Crystal record: CdAc4HgGe2 (R-3m)

This crystal was built from LiAc4HgGe2 (R-3m; itself made from LiAc2Si by substitution) by replacing Li by Cd.

r2SCAN: meta-GGA DFT (our DFT code), gave the structure
PBEsol: plane-wave DFT (our DFT code), relaxed for itself
PET-OMat-S: machine-learned potential, relaxed for itself
optB86b-vdW: plane-wave DFT (VASP), at the r2SCAN geometry

Computing times, on virtual CPUs of a shared Intel Xeon (Granite Rapids) server
Method | k-points | One run
r2SCAN (our DFT code) | 8×8×8 | 2.3 min on 6 CPUs
r2SCAN (VASP) | 8×8×8 | not given
PBEsol (our DFT code) | 8×8×8 | 2.4 min on 4 CPUs
optB86b-vdW (VASP) | 8×8×8 | not given
r2SCAN+rVV10 (VASP) | 8×8×8 | not given
PET-OMat-S | n/a | under 1 s on 1 CPU
One run is the wall time to compute the 8-atom cell from scratch, at fixed geometry with those k-points, plus any analysis of its bands, orbitals and charges, which differs between methods.

The density of states is a broadened average over interpolated bands, and can be 20% or more from the value at the Fermi level itself.

Formation energy (eV/atom): r2SCAN gives −0.531, PBEsol gives −0.492, PET-OMat-S gives −0.466
Volume per atom (Å³): r2SCAN gives 31.37, PBEsol gives 29.91, PET-OMat-S gives 31.50
Bulk modulus (GPa): PET-OMat-S gives 46
Density of states at E_F (states/eV per atom): r2SCAN gives 0.85, PBEsol gives 0.97, optB86b-vdW gives 1.00

It has no band gap in r2SCAN.

At 0 K, PET-OMat-S finds no imaginary vibration in a supercell of 32 atoms.

data_CdAc4HgGe2
_symmetry_space_group_name_H-M 'R-3m'
_symmetry_Int_Tables_number 166
_cell_length_a 5.62
_cell_length_b 5.62
_cell_length_c 27.523
_cell_angle_alpha 90
_cell_angle_beta 90
_cell_angle_gamma 120
loop_
_atom_site_label
_atom_site_fract_x
_atom_site_fract_y
_atom_site_fract_z
Cd1 0 0 0.5
Ge1 0 0 0.2493
Hg1 0 0 0
Ac1 0 0 0.3743
Ac2 0 0 0.1242